Relaxed structures: Fe2CoNi

The amount of Ru in Fe2CoNi was varied, by putting it in place of one Co atom in cells of 32 and 16 atoms. In each cell the atoms and the lattice relaxed.

Ru substituting for Co in Fe2CoNi (Pmmm), 12.5% Ru, spin-polarized, relaxed in PBEsol (VASP):
{"group": "Fmmm", "cell": {"a": 9.909, "b": 9.955, "c": 13.998}, "sites": [["Co", "4b", 0, 0, 0.5], ["Co", "8d", 0.25, 0, 0.25], ["Co", "8g", 0.2466, 0, 0.5], ["Co", "8i", 0, 0, 0.249], ["Fe", "32p", 0.1246, 0.124, 0.3747], ["Fe", "32p", 0.1266, 0.1253, 0.1263], ["Ni", "8c", 0, 0.25, 0.25], ["Ni", "8e", 0.25, 0.25, 0], ["Ni", "8f", 0.25, 0.25, 0.25], ["Ni", "8h", 0, 0.2475, 0.5], ["Ru", "4a", 0, 0, 0]]}

Ru substituting for Co in Fe2CoNi (Pmmm), 25% Ru, spin-polarized, relaxed in PBEsol (VASP):
{"group": "Fmmm", "cell": {"a": 7.025, "b": 9.898, "c": 9.916}, "sites": [["Co", "4a", 0, 0, 0], ["Co", "8h", 0, 0.2482, 0], ["Fe", "32p", 0.2474, 0.1262, 0.1246], ["Ni", "8c", 0, 0.25, 0.25], ["Ni", "8i", 0, 0, 0.248], ["Ru", "4b", 0, 0, 0.5]]}
